Computed properties of Nb2RuCu (I4/mmm)

Nb2RuCu was derived from Ta2RuCu (I4/mmm; itself made from TaRu by substitution) by replacing Ta by Nb.

How was it computed?
PBEsol: plane-wave DFT, gave the structure
r2SCAN: meta-GGA DFT, relaxed for itself

Computing times, on virtual CPUs of a shared Intel Xeon (Granite Rapids) server
Method | k-points | One run
PBEsol | 13×13×13 | 2 min on 1 CPU
r2SCAN | 13×13×13 | 2.1 min on 1 CPU
One run is the wall time to compute the 4-atom cell from scratch, at fixed geometry with those k-points, plus any analysis of its bands, orbitals and charges, which differs between methods.

The plasma energy is the unscreened one, from the bands' slopes on the Fermi surface, which was sampled on a fine grid of its own, and not on the k-mesh. It is not the plasmon's energy, which is shifted by transitions between bands. Among metals that have been measured, Drude fits to optical data mostly come within 10% of such values for simple and noble metals. They are up to about 40% lower for transition metals and their compounds, and lower still for strongly correlated ones. The mean over directions is a root mean square. The resistivity is only the part that phonons cause in a perfect, ordered crystal, by the Boltzmann equation with harmonic phonons and no thermal expansion. In tests, half of 39 compounds measured 1.2 to 2 times PBEsol's, in part from their defects. A third measured more, carbides often several times as much, and a few somewhat less. The mean over directions is the inverse of the mean conductivity, and is near a polycrystal's value.

Where are the atoms?
The crystal is tetragonal (I4/mmm). Its primitive cell in POSCAR format:
Nb2RuCu
1.0
-1.982 1.982 3.7955
1.982 -1.982 3.7955
1.982 1.982 -3.7955
Cu Ru Nb
1 1 2
Direct
0.5 0.5 0
0 0 0
0.75 0.25 0.5
0.25 0.75 0.5

What is known of its stability?
At 0 K, PBEsol finds no imaginary vibration in a supercell of 108 atoms.

What does the calculation predict?
Method | Formation energy (eV/atom) | Volume per atom (Å³) | Resistivity from phonons at 300 K (mean over directions), in μΩ cm | Drude plasma energy (mean over directions), in eV
PBEsol | −0.052 | 14.91 | 31.0 | 5.76
r2SCAN | −0.078 | 15.22 | n/a | 5.67

It has no band gap in PBEsol, and the states at the Fermi level are mainly Nb d and Ru d. The machine-learned potential PET-MAD-S 1.6 has no result, as it relaxes the parent to another structure.